Tetragonal Mg4As2N from first principles

Mg4As2N was built from Mg4Bi2N (I4/mmm) by replacing Bi by As.

r2SCAN: meta-GGA DFT (VASP), gave the structure
HSE03: hybrid DFT (VASP), at the r2SCAN geometry
PBEsol: plane-wave DFT (VASP), relaxed for itself
PET-OMat-S: machine-learned potential, relaxed for itself

Computing times, on virtual CPUs of a shared Intel Xeon server
Method | k-points | One run
r2SCAN (VASP) | 9×9×9 | 3.1 min on 1 CPU
PBEsol (VASP) | 9×9×9 | 96 s on 1 CPU
TM (VASP) | 9×9×9 | 88 s on 2 CPUs
HSE03 (VASP) | 8×8×8 | 4.2 min on 16 CPUs
PET-OMat-S | n/a | under 1 s on 1 CPU
One run is the wall time to compute the 7-atom cell from scratch, at fixed geometry with those k-points, plus any analysis of its bands, orbitals and charges, which differs between methods. HSE03 (VASP) takes its exact exchange from every second k-point along each axis.

HSE03 tends to make a metal's bands too wide and its moments too large, so a GGA is often nearer to measurement. HSE03 is the screened hybrid HSE with about the range that was first printed for it, which is shorter than HSE06's. The density of states is a broadened average over interpolated bands, and can be 20% or more from the value at the Fermi level itself.

The crystal is tetragonal (I4/mmm). Its primitive cell in POSCAR format:
Mg4As2N
1.0
0 -4.1394 0
-4.1394 0 0
2.0697 -2.0697 -6.8414
N Mg As
1 4 2
Direct
0 0 0
0.5 0 0
0 0.5 0
0.1594 0.8406 0.6811
0.8406 0.1594 0.3189
0.3531 0.6469 0.2938
0.6469 0.3531 0.7062

Property | r2SCAN | HSE03 | PBEsol | PET-OMat-S
Formation energy (eV/atom) | −0.744 | n/a | −0.634 | −0.584
Volume per atom (Å³) | 16.75 | n/a | 16.77 | 17.28
Bulk modulus (GPa) | 81 | n/a | 78 | 71
Density of states at E_F (states/eV per atom) | 0.48 | 0.41 | 0.49 | n/a
Shear modulus (GPa) | 35 | n/a | 30 | 22
Debye temperature from elasticity (K) | 400 | n/a | 369 | 318
Highest phonon at Γ (cm⁻¹) | n/a | n/a | 608 | 574

It has no band gap in r2SCAN, and the states at the Fermi level are mainly As p and N p. It has none in HSE03 either.

At 0 K, PBEsol finds no imaginary vibration at the zone centre.